Relaxed structures: Li2TaAsO6

Biaxial strain was applied to Li2TaAsO6 in the (0001) plane. Positive strain is tensile. The atoms and the rest of the lattice relaxed, so that the only stress is the imposed one.

Li2TaAsO6 (R3), -1.2% biaxial strain in the (0001) plane, relaxed in PBE:
{"group": "R3", "cell": {"a": 4.997, "c": 13.406}, "sites": [["As", "3a", 0, 0, 0.0079], ["Li", "3a", 0, 0, 0.2285], ["Li", "3a", 0, 0, 0.7195], ["O", "9b", 0.0214, 0.6304, 0.7626], ["O", "9b", 0.051, 0.339, 0.6021], ["Ta", "3a", 0, 0, 0.5063]]}

Li2TaAsO6 (R3), +1.2% biaxial strain in the (0001) plane, relaxed in PBE:
{"group": "R3", "cell": {"a": 5.118, "c": 13.203}, "sites": [["As", "3a", 0, 0, 0.9928], ["Li", "3a", 0, 0, 0.2744], ["Li", "3a", 0, 0, 0.7699], ["O", "9b", 0.007, 0.3928, 0.7328], ["O", "9b", 0.0658, 0.7119, 0.5715], ["Ta", "3a", 0, 0, 0.4939]]}

Li2TaAsO6 (R3), +2.4% biaxial strain in the (0001) plane, relaxed in PBE:
{"group": "R3", "cell": {"a": 5.179, "c": 13.104}, "sites": [["As", "3a", 0, 0, 0.9931], ["Li", "3a", 0, 0, 0.2708], ["Li", "3a", 0, 0, 0.7698], ["O", "9b", 0.0078, 0.3974, 0.7336], ["O", "9b", 0.07, 0.7165, 0.5717], ["Ta", "3a", 0, 0, 0.4939]]}

Li2TaAsO6 (R3), +2.4% biaxial strain in the (0001) plane, other dimensions held, relaxed in PBE:
{"group": "R3", "cell": {"a": 5.179, "c": 13.303}, "sites": [["As", "3a", 0, 0, 0.9932], ["Li", "3a", 0, 0, 0.275], ["Li", "3a", 0, 0, 0.7702], ["O", "9b", 0.0066, 0.3982, 0.7325], ["O", "9b", 0.0715, 0.7187, 0.5712], ["Ta", "3a", 0, 0, 0.4942]]}
